Relaxed structures: KTlCl2

In KTlCl2, one K atom in 8 was replaced by Rb or Sr. All runs used one cell of 32 atoms, in which the atoms and the lattice relaxed.

KTlCl2 (P4/mmm), relaxed in mBEEF (VASP):
{"group": "P4/mmm", "cell": {"a": 5.479, "c": 3.879}, "sites": [["Cl", "2e", 0, 0.5, 0.5], ["K", "1a", 0, 0, 0], ["Tl", "1c", 0.5, 0.5, 0]]}

KTlCl2 (P4/mmm), relaxed in PBEsol+D3 (SIESTA):
{"group": "P4/mmm", "cell": {"a": 5.299, "c": 3.719}, "sites": [["Cl", "2e", 0, 0.5, 0.5], ["K", "1a", 0, 0, 0], ["Tl", "1c", 0.5, 0.5, 0]]}

Rb substituting for K in KTlCl2 (P4/mmm), 1 in 8, relaxed in r2SCAN (VASP):
{"group": "I4/mmm", "cell": {"a": 10.792, "c": 15.247}, "sites": [["Cl", "16n", 0, 0.2487, 0.376], ["Cl", "16n", 0, 0.2537, 0.127], ["K", "2b", 0, 0, 0.5], ["K", "4c", 0, 0.5, 0], ["K", "4d", 0, 0.5, 0.25], ["K", "4e", 0, 0, 0.2508], ["Rb", "2a", 0, 0, 0], ["Tl", "8f", 0.25, 0.25, 0.25], ["Tl", "8h", 0.2481, 0.2481, 0.5]]}

Rb substituting for K in KTlCl2 (P4/mmm), 1 in 8, relaxed in PBEsol (VASP):
{"group": "I4/mmm", "cell": {"a": 10.651, "c": 15.033}, "sites": [["Cl", "16n", 0, 0.2488, 0.376], ["Cl", "16n", 0, 0.2535, 0.127], ["K", "2b", 0, 0, 0.5], ["K", "4c", 0, 0.5, 0], ["K", "4d", 0, 0.5, 0.25], ["K", "4e", 0, 0, 0.2507], ["Rb", "2a", 0, 0, 0], ["Tl", "8f", 0.25, 0.25, 0.25], ["Tl", "8h", 0.2481, 0.2481, 0.5]]}

Rb substituting for K in KTlCl2 (P4/mmm), 1 in 8, relaxed in mBEEF (VASP):
{"group": "I4/mmm", "cell": {"a": 10.993, "c": 15.562}, "sites": [["Cl", "16n", 0, 0.2482, 0.3764], ["Cl", "16n", 0, 0.2542, 0.1275], ["K", "2b", 0, 0, 0.5], ["K", "4c", 0, 0.5, 0], ["K", "4d", 0, 0.5, 0.25], ["K", "4e", 0, 0, 0.2514], ["Rb", "2a", 0, 0, 0], ["Tl", "8f", 0.25, 0.25, 0.25], ["Tl", "8h", 0.2471, 0.2471, 0.5]]}

Rb substituting for K in KTlCl2 (P4/mmm), 1 in 8, relaxed in PBEsol+D3 (SIESTA):
{"group": "I4/mmm", "cell": {"a": 10.621, "c": 14.899}, "sites": [["Cl", "16n", 0, 0.249, 0.3758], ["Cl", "16n", 0, 0.2535, 0.1268], ["K", "2b", 0, 0, 0.5], ["K", "4c", 0, 0.5, 0], ["K", "4d", 0, 0.5, 0.25], ["K", "4e", 0, 0, 0.2507], ["Rb", "2a", 0, 0, 0], ["Tl", "8f", 0.25, 0.25, 0.25], ["Tl", "8h", 0.2486, 0.2486, 0.5]]}

Sr substituting for K in KTlCl2 (P4/mmm), 1 in 8, relaxed in r2SCAN (VASP):
{"group": "I4/mmm", "cell": {"a": 10.884, "c": 14.955}, "sites": [["Cl", "16n", 0, 0.2348, 0.1194], ["Cl", "16n", 0, 0.2548, 0.3732], ["K", "2b", 0, 0, 0.5], ["K", "4c", 0, 0.5, 0], ["K", "4d", 0, 0.5, 0.25], ["K", "4e", 0, 0, 0.257], ["Sr", "2a", 0, 0, 0], ["Tl", "8f", 0.25, 0.25, 0.25], ["Tl", "8h", 0.2456, 0.2456, 0.5]]}

Sr substituting for K in KTlCl2 (P4/mmm), 1 in 8, relaxed in PBEsol (VASP):
{"group": "I4/mmm", "cell": {"a": 10.735, "c": 14.747}, "sites": [["Cl", "16n", 0, 0.2348, 0.1195], ["Cl", "16n", 0, 0.2549, 0.3732], ["K", "2b", 0, 0, 0.5], ["K", "4c", 0, 0.5, 0], ["K", "4d", 0, 0.5, 0.25], ["K", "4e", 0, 0, 0.2571], ["Sr", "2a", 0, 0, 0], ["Tl", "8f", 0.25, 0.25, 0.25], ["Tl", "8h", 0.2463, 0.2463, 0.5]]}

Sr substituting for K in KTlCl2 (P4/mmm), 1 in 8, relaxed in mBEEF (VASP):
{"group": "I4/mmm", "cell": {"a": 11.081, "c": 15.224}, "sites": [["Cl", "16n", 0, 0.2332, 0.1185], ["Cl", "16n", 0, 0.256, 0.3727], ["K", "2b", 0, 0, 0.5], ["K", "4c", 0, 0.5, 0], ["K", "4d", 0, 0.5, 0.25], ["K", "4e", 0, 0, 0.2569], ["Sr", "2a", 0, 0, 0], ["Tl", "8f", 0.25, 0.25, 0.25], ["Tl", "8h", 0.2461, 0.2461, 0.5]]}

Sr substituting for K in KTlCl2 (P4/mmm), 1 in 8, relaxed in PBEsol+D3 (SIESTA):
{"group": "I4/mmm", "cell": {"a": 10.707, "c": 14.611}, "sites": [["Cl", "16n", 0, 0.2354, 0.1202], ["Cl", "16n", 0, 0.2546, 0.3736], ["K", "2b", 0, 0, 0.5], ["K", "4c", 0, 0.5, 0], ["K", "4d", 0, 0.5, 0.25], ["K", "4e", 0, 0, 0.2588], ["Sr", "2a", 0, 0, 0], ["Tl", "8f", 0.25, 0.25, 0.25], ["Tl", "8h", 0.2454, 0.2454, 0.5]]}
